Computed properties of MoReS2Te2 (P-6m2)

The starting structure is that of MoS2 (P6_3/mmc), with half of the S replaced by Te and half of the Mo replaced by Re in one ordered arrangement.

PBE+D3(BJ): plane-wave DFT (VASP), gave the structure

Computing times, on virtual CPUs of a shared server
Method | k-points | One run
PBE+D3(BJ) (VASP) | 12×12×3 | 2.4 min on 1 CPU
MS2 (VASP) | 12×12×3 | 15 min on 1 CPU
One run is the wall time to compute the 6-atom cell from scratch, at fixed geometry with those k-points, plus any analysis of its bands, orbitals and charges, which differs between methods.

A machine-learned potential finds that this structure, once disturbed, distorts and gains at least 21 meV per atom. The density of states is a broadened average over interpolated bands, and can be 20% or more from the value at the Fermi level itself. The formation energy's elemental references include the S8 molecule.

Method | Formation energy (eV/atom) | Volume per atom (Å³) | Density of states at E_F (states/eV per atom)
PBE+D3(BJ) | −0.364 | 19.76 | 0.42

It has no band gap in PBE+D3(BJ), and the states at the Fermi level are mainly Re d and Mo d.

data_MoReS2Te2
_symmetry_space_group_name_H-M 'P-6m2'
_symmetry_Int_Tables_number 187
_cell_length_a 3.248
_cell_length_b 3.248
_cell_length_c 12.98
_cell_angle_alpha 90
_cell_angle_beta 90
_cell_angle_gamma 120
loop_
_atom_site_label
_atom_site_fract_x
_atom_site_fract_y
_atom_site_fract_z
S1 0.6667 0.3333 0.3818
Mo1 0.3333 0.6667 0.5
Te1 0.3333 0.6667 0.1507
Re1 0.6667 0.3333 0